La2Zn6PbSi3 (P-6m2)

This crystal was derived from LaRu3Si2 (P6/mmm) by replacing Ru by Zn, then replacing 25% of the Si by Pb in an ordered pattern.

VASP relaxed the cell in r2SCAN, with PBE PAW potentials (Si, Zn, La, Pb_d), a 450 eV cutoff, Gaussian smearing of 0.1 eV. A copy was also relaxed with PBEsol (VASP) and the machine-learned potential PET-OMat-S.

Computing times, on virtual CPUs of a shared server
Method | k-points | One run
r2SCAN (VASP) | 6×6×4 | 7.2 min on 8 CPUs
PBEsol (VASP) | 6×6×4 | 2.9 min on 2 CPUs
revTPSS (VASP) | 6×6×4 | 68 min on 2 CPUs
PET-OMat-S | n/a | under 1 s on 1 CPU
One run is the wall time to compute the 12-atom cell from scratch, at fixed geometry with those k-points, plus any analysis of its bands, orbitals and charges, which differs between methods.

A machine-learned potential finds that this structure, once disturbed, distorts and gains at least 41 meV per atom. The density of states is a broadened average over interpolated bands, and can be 20% or more from the value at the Fermi level itself.

{"space_group": "P-6m2 (No. 187)", "abc_angstrom": [5.691, 5.691, 8.382], "angles": [90, 90, 120], "sites": [["Pb", "1c", 0.3333, 0.6667, 0], ["Si", "1d", 0.3333, 0.6667, 0.5], ["Si", "1e", 0.6667, 0.3333, 0], ["Si", "1f", 0.6667, 0.3333, 0.5], ["Zn", "6n", 0.506, 0.0121, 0.2671], ["La", "1a", 0, 0, 0], ["La", "1b", 0, 0, 0.5]]}

Formation energy (eV/atom): r2SCAN gives −0.111, PBEsol gives −0.137, PET-OMat-S gives −0.107
Volume per atom (Å³): r2SCAN gives 19.59, PBEsol gives 19.05, PET-OMat-S gives 20.07
Density of states within 0.4 eV of E_F (states/eV per atom): r2SCAN gives 0.44, PBEsol gives 0.44

It has no band gap in r2SCAN.

At 0 K, PET-OMat-S finds it unstable, with imaginary vibration at the zone centre (down to 29i cm⁻¹).